Relaxed structures: CaPd2As2

In CaPd2As2, every As atom was replaced by Si or P. Each began in the structure of CaPd2As2, and the atoms and the lattice relaxed within its symmetry.

CaPd2Si2 (I4/mmm), relaxed in r2SCAN (VASP):
{"group": "I4/mmm", "cell": {"a": 4.195, "c": 9.886}, "sites": [["Ca", "2a", 0, 0, 0], ["Pd", "4d", 0, 0.5, 0.25], ["Si", "4e", 0, 0, 0.3794]]}

CaPd2Si2 (I4/mmm), held on the lattice of CaPd2As2, relaxed in r2SCAN (VASP):
{"group": "I4/mmm", "cell": {"a": 4.302, "c": 10.247}, "sites": [["Ca", "2a", 0, 0, 0], ["Pd", "4d", 0, 0.5, 0.25], ["Si", "4e", 0, 0, 0.3757]]}

CaPd2Si2 (I4/mmm), held on the lattice of CaPd2As2, relaxed in PBEsol (VASP):
{"group": "I4/mmm", "cell": {"a": 4.281, "c": 10.136}, "sites": [["Ca", "2a", 0, 0, 0], ["Pd", "4d", 0, 0.5, 0.25], ["Si", "4e", 0, 0, 0.3754]]}
